Relaxed structures: FeCo2Ga

Films of FeCo2Ga with (110) faces were cut to different thicknesses. Each has the bulk's composition, and bare surfaces. The in-plane lattice was held at the bulk's, and all atoms relaxed.

The (110) surface of FeCo2Ga (Fm-3m), 4.0 Å film, spin-polarized, relaxed in PBEsol:
8
Lattice="3.9856 0 0 0 5.6365 0 0 0 14.9929" pbc="T T F"
Ga 1.993 0 6.281
Fe 1.993 2.818 6.537
Co 0 1.413 6.633
Co 0 4.223 6.633
Co 1.993 1.405 8.36
Co 1.993 4.231 8.36
Fe 0 0 8.456
Ga 0 2.818 8.712

The (110) surface of FeCo2Ga (Fm-3m), 4.0 Å film, spin-polarized, relaxed in r2SCAN:
8
Lattice="4.0101 0 0 0 5.6712 0 0 0 14.9929" pbc="T T F"
Ga 2.005 0 6.301
Fe 2.005 2.836 6.468
Co 0 1.396 6.607
Co 0 4.275 6.607
Co 2.005 1.44 8.386
Co 2.005 4.231 8.386
Fe 0 0 8.525
Ga 0 2.836 8.692

The (110) surface of FeCo2Ga (Fm-3m), 6.0 Å film, spin-polarized, relaxed in PBEsol:
12
Lattice="3.9856 0 0 0 5.6365 0 0 0 16.9859" pbc="T T F"
Ga 1.993 0 6.328
Co 0 1.387 6.581
Fe 1.993 2.818 6.574
Co 0 4.249 6.581
Fe 0 0 8.493
Co 1.993 1.377 8.493
Ga 0 2.818 8.493
Co 1.993 4.26 8.493
Co 0 1.387 10.405
Fe 1.993 2.818 10.412
Co 0 4.249 10.405
Ga 1.993 0 10.657

The (110) surface of FeCo2Ga (Fm-3m), 6.0 Å film, spin-polarized, relaxed in r2SCAN:
12
Lattice="4.0101 0 0 0 5.6712 0 0 0 16.9859" pbc="T T F"
Ga 2.005 0 6.377
Co 0 1.407 6.493
Co 0 4.264 6.493
Fe 2.005 2.836 6.577
Fe 0 0 8.493
Co 2.005 1.401 8.493
Ga 0 2.836 8.493
Co 2.005 4.271 8.493
Fe 2.005 2.836 10.408
Co 0 1.407 10.493
Co 0 4.264 10.493
Ga 2.005 0 10.608

The (110) surface of FeCo2Ga (Fm-3m), 8.0 Å film, spin-polarized, relaxed in PBEsol:
16
Lattice="3.9856 0 0 0 5.6365 0 0 0 18.9788" pbc="T T F"
Ga 1.993 0 6.318
Fe 1.993 2.818 6.542
Co 0 1.381 6.61
Co 0 4.255 6.61
Co 1.993 1.399 8.448
Co 1.993 4.237 8.448
Fe 0 0 8.512
Ga 0 2.818 8.539
Ga 1.993 0 10.44
Co 0 1.419 10.53
Fe 1.993 2.818 10.467
Co 0 4.218 10.53
Fe 0 0 12.437
Co 1.993 1.437 12.369
Co 1.993 4.199 12.369
Ga 0 2.818 12.661

The (110) surface of FeCo2Ga (Fm-3m), 8.0 Å film, spin-polarized, relaxed in r2SCAN:
16
Lattice="4.0101 0 0 0 5.6712 0 0 0 18.9788" pbc="T T F"
Ga 2.005 0 6.387
Co 0 1.41 6.483
Co 0 4.261 6.483
Fe 2.005 2.836 6.57
Fe 0 0 8.477
Co 2.005 1.411 8.471
Ga 0 2.836 8.495
Co 2.005 4.261 8.471
Ga 2.005 0 10.484
Co 0 1.425 10.508
Fe 2.005 2.836 10.501
Co 0 4.246 10.508
Fe 0 0 12.409
Co 2.005 1.426 12.496
Co 2.005 4.246 12.496
Ga 0 2.836 12.592
